Computed properties of BaSrZrO4 (Cmcm)

This crystal was modelled from Sr2ZrO4 (I4/mmm) by replacing 50% of the Sr by Ba in an ordered pattern.

Method
r2SCAN: meta-GGA DFT (VASP), gave the structure
HSE06@PBE: hybrid DFT (GPAW), at the r2SCAN geometry
PBEsol: plane-wave DFT (VASP), relaxed for itself
SevenNet-0: machine-learned potential, relaxed for itself

Computing times, on virtual CPUs of a shared server
Method | k-points | One run
r2SCAN (VASP) | 4×4×4 | not given
r2SCAN (GPAW) | 4×4×4 | 12 min on 8 CPUs
PBEsol (VASP) | 4×4×4 | not given
mBJ (VASP) | 4×4×4 | not given
HSE06@PBE (GPAW) | 2×3×3 | 6.6 min on 4 CPUs
SevenNet-0 | n/a | under 1 s on 1 CPU
One run is the wall time to compute the 14-atom cell from scratch, at fixed geometry with those k-points, plus any analysis of its bands, orbitals and charges, which differs between methods.

A machine-learned potential finds that this structure, once disturbed, distorts and gains at least 7 meV per atom.

Structure
The crystal is orthorhombic (Cmcm). Its primitive cell in extended XYZ format, in Å:
14
Lattice="0 0 -5.8875 -5.8833 0 0 2.9416 6.5651 0" pbc="T T T"
O -2.942 2.172 -2.944
O 0 2.063 0
O -2.942 4.393 0
O 0 4.502 -2.944
O -4.412 0 -1.472
O -1.471 0 -4.416
O -1.471 0 -1.472
O -4.412 0 -4.416
Sr -2.942 4.656 -2.944
Sr -2.942 1.909 0
Ba 0 4.601 0
Ba 0 1.965 -2.944
Zr -2.942 6.537 0
Zr -2.942 0.028 -2.944

Zr has 6 O at 2.08 to 2.14 Å.

Stability
At 0 K, SevenNet-0 finds it unstable, with imaginary vibration at the zone centre (down to 112i cm⁻¹).

Properties
Property | Method and value
Band gap (eV) | r2SCAN gives 3.73, HSE06@PBE gives 5.10, PBEsol gives 3.12
Formation energy (eV/atom) | r2SCAN gives −3.422, PBEsol gives −3.211, SevenNet-0 gives −3.079
Volume per atom (Å³) | r2SCAN gives 16.24, PBEsol gives 15.94, SevenNet-0 gives 16.76

In r2SCAN the gap is direct in this ordered cell; the valence edge is mainly O p; the conduction edge is mainly Zr d.